Relaxed structures: La2AlGaO6

In La2AlGaO6 at 15 GPa, every La atom was replaced by Sc, Sb or Bi. Each began in the structure of La2AlGaO6, and the atoms and the lattice relaxed at 15 GPa within its symmetry.

Sc2AlGaO6 (R-3), at 15 GPa, relaxed in PBE (Quantum ESPRESSO):
{"group": "R-3", "cell": {"a": 5.135, "c": 12.653}, "sites": [["Al", "3a", 0, 0, 0], ["Ga", "3b", 0, 0, 0.5], ["O", "18f", 0.0199, 0.3974, 0.7532], ["Sc", "6c", 0, 0, 0.2235]]}

Sb2AlGaO6 (R-3), at 15 GPa, relaxed in PBE (Quantum ESPRESSO):
{"group": "R-3", "cell": {"a": 5.393, "c": 12.713}, "sites": [["Al", "3a", 0, 0, 0], ["Ga", "3b", 0, 0, 0.5], ["O", "18f", 0.0287, 0.4439, 0.7584], ["Sb", "6c", 0, 0, 0.2261]]}

Bi2AlGaO6 (R-3), at 15 GPa, relaxed in PBE (Quantum ESPRESSO):
{"group": "R-3", "cell": {"a": 5.383, "c": 12.826}, "sites": [["Al", "3a", 0, 0, 0], ["Bi", "6c", 0, 0, 0.2448], ["Ga", "3b", 0, 0, 0.5], ["O", "18f", 0.0115, 0.4421, 0.7506]]}
